Crystal record: BaSrAuAs (F-43m)

BaSrAuAs was modelled from BaSrAuSb (F-43m) by replacing Sb by As.

We optimised the atoms and lattice with plane-wave r2SCAN in VASP, keeping the symmetry. For comparison we relaxed it with the hybrid HSE06 (VASP).

Computing times, on virtual CPUs of a shared Intel Xeon server
Method | k-points | One run
r2SCAN (VASP) | 7×7×7 | 83 s on 1 CPU
LMBJ (VASP) | 7×7×7 | 78 s on 1 CPU
MS2 (VASP) | 7×7×7 | 2.3 min on 1 CPU
DD-r2SCANH (VASP) | 4×4×4 | 3.7 min on 2 CPUs
HSE06 (VASP) | 3×3×3 | 3.1 min on 1 CPU
One run is the wall time to compute the 4-atom cell from scratch, at fixed geometry with those k-points, plus any analysis of its bands, orbitals and charges, which differs between methods. One run of DD-r2SCANH (VASP) leaves out the run for its permittivity. Semilocal runs correct the energies, forces and stresses of HSE06 (VASP) for a coarse k-mesh, and a single run's time leaves them out.

A mobility here is the drift mobility that phonons alone allow, with no impurities, defects or alloy disorder; a Hall mobility can be 0.6 to 2 times that. It is from the Boltzmann equation at the r2SCAN geometry, with bands fitted to a separate HSE06 run and spin–orbit coupling added. The phonons and couplings are PBEsol's, as the program for them takes no meta-GGA. The phonons are adjusted to match the speeds of sound and zone-centre vibrations of r2SCAN (VASP), and PBEsol's permittivity is lowered by a rule tuned to measured ones. In tests with r2SCAN the mobility was 0.7 to 1.2 times the highest measured one for the purest crystals (Si, Ge, GaAs and InP). Across 33 crystals this ratio was typically 1.3, as it was with PBEsol, and between 0.8 and 5 in four cases out of five. A change of under about 10% can be numerical. The HSE06 k-mesh is coarse, which can put its gap about 0.05 eV off.

The crystal is cubic (F-43m). Its primitive cell in extended XYZ format, in Å:
4
Lattice="0 3.9042 3.9042 3.9042 0 3.9042 3.9042 3.9042 0" pbc="T T T"
Sr 3.904 3.904 3.904
As 1.952 1.952 1.952
Ba 0 0 0
Au 5.856 5.856 5.856

Band gap (eV): r2SCAN gives 0.79, HSE06 gives 0.88
Formation energy (eV/atom): r2SCAN gives −1.116, HSE06 gives −1.014
Volume per atom (Å³): r2SCAN gives 29.76, HSE06 gives 29.92
Electron mobility at 300 K (mean over directions), in cm²/(V s): r2SCAN gives 425

In r2SCAN the gap is indirect; the valence edge is mainly As p and Au s. LDA in the program GPAW disagrees on the band gap, giving 0.37 eV. Local-orbital LDA in the program PySCF disagrees on the band gap, giving 0.38 eV.

At 0 K, r2SCAN finds no imaginary vibration at the zone centre.